Relaxed structures: PbSnSe2

In PbSnSe2, every Se atom was replaced by S or Te. Each began in the structure of PbSnSe2, and the atoms and the lattice relaxed within its symmetry.

PbSnS2 (R-3m), held on the lattice of PbSnSe2, relaxed in PBEsol (VASP):
{"group": "R-3m", "cell": {"a": 4.26, "c": 20.891}, "sites": [["Pb", "3b", 0, 0, 0.5], ["S", "6c", 0, 0, 0.2525], ["Sn", "3a", 0, 0, 0]]}
